Crystal record: BaLaNi2O5 (P4/mmm)

The starting structure is that of BaNdFe2O5 (Pmc21), with Fe replaced by Ni, and Nd replaced by La.

Method
VASP relaxed the atoms and the lattice in PBE+U, with PBE PAW potentials (O, Ni_pv, Ba_sv_GW, La), a 520 eV cutoff, Gaussian smearing of 0.05 eV, U = 6.2 eV on Ni d and 6×3×3 k-points along the computed cell's own vectors. r2SCAN was run once at that geometry, with no U, from the same starting spins. The spins are collinear and spin–orbit coupling is left out, so no moment has an orbital part. An atom's moment is the part within a sphere round it, so the atoms' moments needn't add up to the cell's. In a test, such moments on V to Ni lay typically 0.2 to 0.4 μB from measured ordered moments. In a test, a search of spin orders like the one below ended with antiparallel spins for three in four known antiferromagnets, and with parallel ones for seven in eight ferromagnets.

Computing times, on virtual CPUs of a shared server
Method | k-points | Work | Runs | Total CPU time
PBE+U (VASP) | 6×3×3 | 1 cell of 18 atoms, relaxed | 10 | 5.7 h
r2SCAN (VASP) | 6×3×3 | 1 cell of 18 atoms, fixed geometry | 1 | 61 min
A total includes any relaxation, mostly from another method's geometry, and further runs for band edges, spin states, other properties or references, whose cells and meshes can differ.

In a metal, r2SCAN tends to overstate moments. The PBE+U formation energy is against the pure elements, each relaxed by the same method but with no U on Ni. It includes the fitted corrections of Wang et al. (2021) that the Materials Project uses: −0.687 eV for each O and −2.541 eV for each Ni. In a test on known compounds, such values lay typically 0.05 eV per atom from measured enthalpies, and over 0.18 in one case of ten. It doesn't show whether the crystal is stable against other compounds.

Structure
The crystal is tetragonal (P4/mmm). Its 18-atom cell in fractional coordinates:
a, b, c = 3.975, 7.779, 7.949 Å; α, β, γ = 90°, 90°, 90°
O 0 0.6987 0.7534
O 0.5 0.3013 0.0034
O 0 0.6987 0.2534
O 0 0.3013 0.7534
O 0.5 0 0.2534
O 0 0.3013 0.2534
O 0.5 0.6987 0.0034
O 0.5 0.6987 0.5034
O 0.5 0 0.7534
O 0.5 0.3013 0.5034
Ni 0.5 0.2513 0.2534
Ni 0.5 0.2513 0.7534
Ni 0.5 0.7487 0.2534
Ni 0.5 0.7487 0.7534
Ba 0 0 0.0034
Ba 0 0 0.5034
La 0 0.5 0.0034
La 0 0.5 0.5034

Spin moments in μB, in the same order of atoms:
PBE+U: −0.07 −0.07 −0.07 −0.07 −0.05 −0.07 −0.07 −0.07 −0.05 −0.07 1.64 1.64 1.64 1.64 0.00 0.00 0.02 0.02
r2SCAN: 0.02 0.02 0.02 0.02 0.12 0.02 0.02 0.02 0.12 0.02 1.38 1.38 1.38 1.38 0.00 0.00 0.01 0.01

Results
Property | Method and value
Net spin moment of the 18-atom cell | PBE+U gives 6.00 μB, r2SCAN gives 6.18 μB
Formation energy | PBE+U gives −2.299 eV/atom
Volume | PBE+U gives 13.66 Å³ per atom

In PBE+U the state given has parallel spins, and no gap or one of under 0.1 eV. Its spins started with sizes of 3 μB on Ni. The crystal was first relaxed from a start with parallel spins, and two other patterns of signs were then tried at that geometry. The first state is the one given. The nearest other had antiparallel spins that cancel, and lay 34 meV per atom of Ni above it. An order that wasn't tried may lie lower. The relaxation kept the symmetry of the atoms and their starting spins. Any distortions of under 0.02 Å were then averaged out. The crystal started in the space group Pmc21 and ended in P4/mmm.